Relaxed structures: AlSc4N5

In AlSc4N5, one N atom in 15 (next to 2 Al and 4 Sc) was replaced by C, O or S. All runs used one cell of 30 atoms, in which the atoms and the lattice relaxed.

C substituting for N (next to 2 Al and 4 Sc) in AlSc4N5 (I4/m), 1 in 15, relaxed in PBEsol:
{"group": "I4/m", "cell": {"a": 6.96, "c": 13.294}, "sites": [["Al", "2a", 0, 0, 0], ["Al", "4e", 0, 0, 0.3377], ["C", "2b", 0, 0, 0.5], ["N", "4e", 0, 0, 0.1649], ["N", "8h", 0.0969, 0.2915, 0], ["N", "16i", 0.0979, 0.2936, 0.3327], ["Sc", "8h", 0.101, 0.302, 0.5], ["Sc", "16i", 0.0996, 0.2978, 0.1673]]}

O substituting for N (next to 2 Al and 4 Sc) in AlSc4N5 (I4/m), 1 in 15, relaxed in PBEsol:
{"group": "I4/m", "cell": {"a": 6.916, "c": 13.31}, "sites": [["Al", "2a", 0, 0, 0], ["Al", "4e", 0, 0, 0.3215], ["N", "4e", 0, 0, 0.1667], ["N", "8h", 0.0957, 0.2912, 0], ["N", "16i", 0.0955, 0.2874, 0.3337], ["O", "2b", 0, 0, 0.5], ["Sc", "8h", 0.1007, 0.3004, 0.5], ["Sc", "16i", 0.1003, 0.2999, 0.1664]]}

S substituting for N (next to 2 Al and 4 Sc) in AlSc4N5 (I4/m), 1 in 15, spin-polarized, relaxed in PBEsol:
{"group": "I4/m", "cell": {"a": 7.039, "c": 13.343}, "sites": [["Al", "2a", 0, 0, 0], ["Al", "4e", 0, 0, 0.3171], ["N", "4e", 0, 0, 0.1674], ["N", "8h", 0.0982, 0.2857, 0], ["N", "16i", 0.0977, 0.2925, 0.3325], ["S", "2b", 0, 0, 0.5], ["Sc", "8h", 0.1116, 0.3193, 0.5], ["Sc", "16i", 0.1035, 0.3002, 0.1677]]}
